Crystal record: ZrMo2CrN4 (P3m1)

ZrMo2CrN4 was derived from HfMo2CrN4 (P3m1; itself made from MoN by substitution) by replacing Hf by Zr.

Structure relaxed by r2SCAN in the program VASP. Also run on that structure: LDA (GPAW). Relaxed separately: PBEsol (VASP) and the machine-learned potential MACE-MPA-0.

Computing times, on virtual CPUs of a shared Intel Xeon server
Method | k-points | One run
r2SCAN (VASP) | 14×14×3 | not given
PBEsol (VASP) | 14×14×3 | not given
LDA (GPAW) | 14×14×3 | 4.5 min on 6 CPUs
HSE06 (VASP) | 8×8×2 | not given
MACE-MPA-0 | n/a | under 1 s on 1 CPU
PBEsol+DMFT (w2dynamics) | 18×18×4 | not given
One run is the wall time to compute the 8-atom cell from scratch, at fixed geometry with those k-points, plus any analysis of its bands, orbitals and charges, which differs between methods. DMFT's k-points and times are for primitive cells, which can have fewer atoms, and one run covers its bands and all the iterations of its loop.

A machine-learned potential finds that this structure, once disturbed, distorts and gains at least 9 meV per atom. r2SCAN tends to overstate a metal's moments. Optical values are for the mean permittivity over polarisations, from direct transitions, broadened by 0.1 eV or more, and lack excitons, local fields and phonons. They have a k-mesh of their own (20×20×4), which can leave them a few per cent off. Free electrons have Gaussian fillings of 0.2 eV here, and an assumed damping of 0.1 eV. In tests on known metals, the reflectance of orange or red light was typically 5 points off, but up to 30 in coloured ones such as copper and gold. Where d or f shells are partly filled, semilocal DFT can put their empty levels several eV too low, or make an insulator a metal, and the spectrum is then far off. In tests on known crystals, the index and extinction at 193 nm were typically 0.1 off, and at times 0.6. The spins were started parallel, and another order may lie lower.

Property | r2SCAN | PBEsol | MACE-MPA-0 | LDA
Formation energy (eV/atom) | −0.778 | −0.808 | −0.550 | n/a
Spin moment per atom (μB) | 0.34 | 0.15 | n/a | 0.16
Volume per atom (Å³) | 10.35 | 9.90 | 10.30 | n/a
Reflectance at 589 nm (%) | 59.8 | 63.2 | n/a | n/a
Refractive index at 589 nm | 2.52 | 2.58 | n/a | n/a
Extinction coefficient at 193 nm | 1.77 | 2.01 | n/a | n/a

It has no band gap in r2SCAN. Dynamical mean-field theory (PBEsol+DMFT in w2dynamics; U = 5.7 eV and J = 0.7 eV on Cr d; U = 3.7 eV and J = 0.53 eV on Mo d; a static U of 6 eV on N p) describes the paramagnet at 600 K. Such results depend on U and J, and some true Mott insulators stay metals. The paramagnet is a bad metal, in which d electrons of Cr scatter too strongly to form quasiparticles, so it has no mass enhancement. It has unscreened d moments of up to 2.4 μB.

At 0 K, MACE-MPA-0 finds it unstable, with imaginary vibration in a supercell of 32 atoms (down to 121i cm⁻¹).

The crystal is trigonal (P3m1). Its primitive cell in fractional coordinates:
a, b, c = 2.936, 2.936, 11.087 Å; α, β, γ = 90°, 90°, 120°
N 0.6667 0.3333 0.118
N 0.3333 0.6667 0.399
N 0.6667 0.3333 0.6188
N 0.3333 0.6667 0.8681
Cr 0 0 0.5035
Mo 0 0 0.9938
Mo 0 0 0.7414
Zr 0 0 0.2574